IrAgCu (P3m1)

IrAgCu was derived from CoAgCu (P3m1; itself made from Cu by substitution) by replacing Co by Ir.

Method
The geometry is from PBEsol (420 eV cutoff) under symmetry constraints. Values from the machine-learned potential PET-OMat-S follow a separate relaxation.

Computing times, on virtual CPUs of a shared Intel Xeon (Granite Rapids) server
Method | k-points | One run
PBEsol | 15×15×6 | 43 s on 1 CPU
r2SCAN | 15×15×6 | 56 s on 1 CPU
PET-OMat-S | n/a | under 1 s on 1 CPU
One run is the wall time to compute the 3-atom cell from scratch, at fixed geometry with those k-points, plus any analysis of its bands, orbitals and charges, which differs between methods.

The density of states is a broadened average over interpolated bands, and can be 20% or more from the value at the Fermi level itself. The Fermi velocity is from interpolated bands, which at times puts it 10 to 20% too low.

Properties
Property | PBEsol | PET-OMat-S
Formation energy (eV/atom) | 0.187 | 0.174
Volume per atom (Å³) | 14.03 | 14.63
Bulk modulus (GPa) | n/a | 174
Density of states at E_F (states/eV per atom) | 0.74 | n/a
Mean Fermi velocity (10⁵ m/s) | 3.8 | n/a

It has no band gap in PBEsol, and the states at the Fermi level are mainly Ir d. With 20×20×7 k-points in place of 15×15×6, PBEsol gives a mean Fermi velocity of 4.2 × 10⁵ m/s.

Stability
At 0 K, PET-OMat-S finds no imaginary vibration in a supercell of 48 atoms. In PBEsol it is unstable against its elements.

Structure
The crystal is trigonal (P3m1). Its primitive cell in fractional coordinates:
a, b, c = 2.702, 2.702, 6.657 Å; α, β, γ = 90°, 90°, 120°
Ir 0.6667 0.3333 0.6831
Cu 0 0 0.9945
Ag 0.3333 0.6667 0.3224